Crystal record: Li3AgBi4Zr2O8Se4 (C222)

This crystal was built from Cu2Bi2ZrO4Se2 (I4/mmm) by replacing Cu by Li, then replacing 25% of the Li by Ag in an ordered pattern.

We optimised the atoms and lattice with plane-wave r2SCAN in VASP, keeping the symmetry. We then ran the hybrid HSE06 (VASP) on the result. For comparison we relaxed it with PBEsol (VASP).

Computing times, on virtual CPUs of a shared Intel Xeon server
Method | k-points | One run
r2SCAN (VASP) | 4×4×4 | 3.8 min on 8 CPUs
PBEsol (VASP) | 4×4×4 | 3.2 min on 4 CPUs
HSE06 (VASP) | 2×2×2 | 7.7 min on 16 CPUs
One run is the wall time to compute the 22-atom cell from scratch, at fixed geometry with those k-points, plus any analysis of its bands, orbitals and charges, which differs between methods.

A machine-learned potential finds that this structure, once disturbed, distorts and gains at least 17 meV per atom. Spin-orbit coupling is left out of the properties listed below, though the crystal holds Bi.

Method | Band gap (eV) | Formation energy (eV/atom) | Volume per atom (Å³) | Harmonic-mean electron mass (m_e)
r2SCAN | 1.46 | −1.754 | 15.85 | 0.251
HSE06 | 1.92 | n/a | n/a | n/a
PBEsol | 1.13 | −1.651 | 15.54 | 0.232

In r2SCAN the gap is indirect; the valence edge is mainly Se p.

At 0 K, the machine-learned potential MACE-MPA-0 finds it unstable, with imaginary vibration at the zone centre (down to 173i cm⁻¹).

{"space_group": "C222 (No. 21)", "abc_angstrom": [5.392, 23.992, 5.392], "angles": [90, 90, 90], "sites": [["O", "4h", 0, 0.1989, 0.5], ["O", "4g", 0, 0.3023, 0], ["O", "4h", 0, 0.3019, 0.5], ["O", "4g", 0, 0.1987, 0], ["Ag", "2d", 0, 0, 0.5], ["Li", "2b", 0, 0.5, 0], ["Li", "2c", 0, 0.5, 0.5], ["Li", "2a", 0, 0, 0], ["Se", "8l", 0.2393, 0.5715, 0.2396], ["Zr", "4k", 0.25, 0.25, 0.7491], ["Bi", "8l", 0.2493, 0.1441, 0.2503]]}